Relaxed structures: SmCo2B2

Films of SmCo2B2 with (101) faces were cut to different thicknesses. Each has the bulk's composition, and bare surfaces. The in-plane lattice was held at the bulk's, and all atoms relaxed.

SmCo2B2 (I4/mmm), spin-polarized, relaxed in PBEsol:
{"group": "I4/mmm", "cell": {"a": 3.53, "c": 9.797}, "sites": [["B", "4e", 0, 0, 0.3375], ["Co", "4d", 0, 0.5, 0.25], ["Sm", "2a", 0, 0, 0]]}

SmCo2B2 (I4/mmm), spin-polarized, relaxed in r2SCAN:
{"group": "I4/mmm", "cell": {"a": 3.557, "c": 9.976}, "sites": [["B", "4e", 0, 0, 0.3329], ["Co", "4d", 0, 0.5, 0.25], ["Sm", "2a", 0, 0, 0]]}

The (101) surface of SmCo2B2 (I4/mmm), 6.6 Å film, spin-polarized, relaxed in PBEsol:
10
Lattice="3.53 0 0 -1.765 5.2068 0 0 0 18.5627" pbc="T T F"
B 0 4.09 6.634
Co 1.765 3.506 6.925
Sm 0 1.182 7.482
Co 0 4.03 8.534
B 1.765 3.197 8.833
B 1.765 0.393 9.729
Co 1.765 4.766 10.029
Sm 0 2.408 11.08
Co 1.765 0.084 11.637
B 1.765 4.706 11.929
